Trigonal ZrPt3S4Se4 from first principles

ZrPt3S4Se4 was built from ZrSn3S4Se4 (P3m1; itself made from SnSe2 by substitution) by replacing Sn by Pt.

Method
VASP relaxed the cell in PBE+D3(BJ), with PBE PAW potentials (S, Se, Zr_sv, Pt), a 450 eV cutoff, Gaussian smearing of 0.1 eV.

Computing times, on virtual CPUs of a shared server
Method | k-points | One run
PBE+D3(BJ) (VASP) | 10×10×2 | 3.9 min on 2 CPUs
One run is the wall time to compute the 12-atom cell from scratch, at fixed geometry with those k-points, plus any analysis of its bands, orbitals and charges, which differs between methods.

The density of states is a broadened average over interpolated bands, and can be 20% or more from the value at the Fermi level itself. The formation energy's elemental references include the S8 molecule.

Structure
The crystal is trigonal (P3m1). Its primitive cell in POSCAR format:
ZrPt3S4Se4
1.0
3.6598 0 0
-1.8299 3.1695 0
0 0 20.3389
S Se Zr Pt
4 4 1 3
Direct
0.6667 0.3333 0.4471
0.6667 0.3333 0.668
0.3333 0.6667 0.5617
0.6667 0.3333 0.9216
0.6667 0.3333 0.2052
0.3333 0.6667 0.0743
0.3333 0.6667 0.3367
0.3333 0.6667 0.7911
0 0 0.9926
0 0 0.2715
0 0 0.5043
0 0 0.7258

Properties
Formation energy (eV/atom): PBE+D3(BJ) gives −0.680
Volume per atom (Å³): PBE+D3(BJ) gives 19.66
Density of states within 0.4 eV of E_F (states/eV per atom): PBE+D3(BJ) gives 0.17

It has no band gap in PBE+D3(BJ), and the states at the Fermi level are mainly Zr d, Se p and S p.